Relaxed structures: PdCuNiSn

In PdCuNiSn at 5 GPa, every Ni atom was replaced by Co, Pt or Au. Each began in the structure of PdCuNiSn, and the atoms and the lattice relaxed at 5 GPa within its symmetry.

PdCuCoSn (F-43m), at 5 GPa, spin-polarized, relaxed in PBEsol (VASP):
{"group": "F-43m", "cell": {"a": 6.045}, "sites": [["Co", "4b", 0, 0, 0.5], ["Cu", "4c", 0.25, 0.25, 0.25], ["Pd", "4d", 0.25, 0.25, 0.75], ["Sn", "4a", 0, 0, 0]]}

PdCuPtSn (F-43m), at 5 GPa, relaxed in PBEsol (VASP):
{"group": "F-43m", "cell": {"a": 6.203}, "sites": [["Cu", "4c", 0.25, 0.25, 0.25], ["Pd", "4d", 0.25, 0.25, 0.75], ["Pt", "4b", 0, 0, 0.5], ["Sn", "4a", 0, 0, 0]]}

PdCuAuSn (F-43m), at 5 GPa, relaxed in PBEsol (VASP):
{"group": "F-43m", "cell": {"a": 6.285}, "sites": [["Au", "4b", 0, 0, 0.5], ["Cu", "4c", 0.25, 0.25, 0.25], ["Pd", "4d", 0.25, 0.25, 0.75], ["Sn", "4a", 0, 0, 0]]}
